Relaxed structures: CoPt3

In CoPt3, one Co atom in 8 was replaced by Mn, Zn or Rh. All runs used one cell of 32 atoms, in which the atoms and the lattice relaxed.

CoPt3 (Pm-3m), spin-polarized, relaxed in r2SCAN+rVV10:
{"group": "Pm-3m", "cell": {"a": 3.855}, "sites": [["Co", "1a", 0, 0, 0], ["Pt", "3c", 0, 0.5, 0.5]]}

Mn substituting for Co in CoPt3 (Pm-3m), 1 in 8, spin-polarized, relaxed in r2SCAN:
{"group": "Pm-3m", "cell": {"a": 7.752}, "sites": [["Co", "1b", 0.5, 0.5, 0.5], ["Co", "3c", 0, 0.5, 0.5], ["Co", "3d", 0, 0, 0.5], ["Mn", "1a", 0, 0, 0], ["Pt", "12i", 0, 0.2513, 0.2513], ["Pt", "12j", 0.2503, 0.2503, 0.5]]}

Mn substituting for Co in CoPt3 (Pm-3m), 1 in 8, spin-polarized, relaxed in PBEsol:
{"group": "Pm-3m", "cell": {"a": 7.673}, "sites": [["Co", "1b", 0.5, 0.5, 0.5], ["Co", "3c", 0, 0.5, 0.5], ["Co", "3d", 0, 0, 0.5], ["Mn", "1a", 0, 0, 0], ["Pt", "12i", 0, 0.2509, 0.2509], ["Pt", "12j", 0.2502, 0.2502, 0.5]]}

Mn substituting for Co in CoPt3 (Pm-3m), 1 in 8, spin-polarized, relaxed in r2SCAN+rVV10:
{"group": "Pm-3m", "cell": {"a": 7.721}, "sites": [["Co", "1b", 0.5, 0.5, 0.5], ["Co", "3c", 0, 0.5, 0.5], ["Co", "3d", 0, 0, 0.5], ["Mn", "1a", 0, 0, 0], ["Pt", "12i", 0, 0.2512, 0.2512], ["Pt", "12j", 0.2502, 0.2502, 0.5]]}

Zn substituting for Co in CoPt3 (Pm-3m), 1 in 8, spin-polarized, relaxed in r2SCAN:
{"group": "Pm-3m", "cell": {"a": 7.746}, "sites": [["Co", "1b", 0.5, 0.5, 0.5], ["Co", "3c", 0, 0.5, 0.5], ["Co", "3d", 0, 0, 0.5], ["Pt", "12i", 0, 0.2512, 0.2512], ["Pt", "12j", 0.2503, 0.2503, 0.5], ["Zn", "1a", 0, 0, 0]]}

Zn substituting for Co in CoPt3 (Pm-3m), 1 in 8, spin-polarized, relaxed in PBEsol:
{"group": "Pm-3m", "cell": {"a": 7.673}, "sites": [["Co", "1b", 0.5, 0.5, 0.5], ["Co", "3c", 0, 0.5, 0.5], ["Co", "3d", 0, 0, 0.5], ["Pt", "12i", 0, 0.2517, 0.2517], ["Pt", "12j", 0.2503, 0.2503, 0.5], ["Zn", "1a", 0, 0, 0]]}

Zn substituting for Co in CoPt3 (Pm-3m), 1 in 8, spin-polarized, relaxed in r2SCAN+rVV10:
{"group": "Pm-3m", "cell": {"a": 7.715}, "sites": [["Co", "1b", 0.5, 0.5, 0.5], ["Co", "3c", 0, 0.5, 0.5], ["Co", "3d", 0, 0, 0.5], ["Pt", "12i", 0, 0.2512, 0.2512], ["Pt", "12j", 0.2503, 0.2503, 0.5], ["Zn", "1a", 0, 0, 0]]}

Rh substituting for Co in CoPt3 (Pm-3m), 1 in 8, spin-polarized, relaxed in r2SCAN (doubtful):
{"group": "Pm-3m", "cell": {"a": 7.749}, "sites": [["Co", "1b", 0.5, 0.5, 0.5], ["Co", "3c", 0, 0.5, 0.5], ["Co", "3d", 0, 0, 0.5], ["Pt", "12i", 0, 0.2517, 0.2517], ["Pt", "12j", 0.2506, 0.2506, 0.5], ["Rh", "1a", 0, 0, 0]]}

Rh substituting for Co in CoPt3 (Pm-3m), 1 in 8, spin-polarized, relaxed in PBEsol:
{"group": "Pm-3m", "cell": {"a": 7.676}, "sites": [["Co", "1b", 0.5, 0.5, 0.5], ["Co", "3c", 0, 0.5, 0.5], ["Co", "3d", 0, 0, 0.5], ["Pt", "12i", 0, 0.2522, 0.2522], ["Pt", "12j", 0.2506, 0.2506, 0.5], ["Rh", "1a", 0, 0, 0]]}

Rh substituting for Co in CoPt3 (Pm-3m), 1 in 8, spin-polarized, relaxed in r2SCAN+rVV10:
{"group": "Pm-3m", "cell": {"a": 7.719}, "sites": [["Co", "1b", 0.5, 0.5, 0.5], ["Co", "3c", 0, 0.5, 0.5], ["Co", "3d", 0, 0, 0.5], ["Pt", "12i", 0, 0.2517, 0.2517], ["Pt", "12j", 0.2506, 0.2506, 0.5], ["Rh", "1a", 0, 0, 0]]}
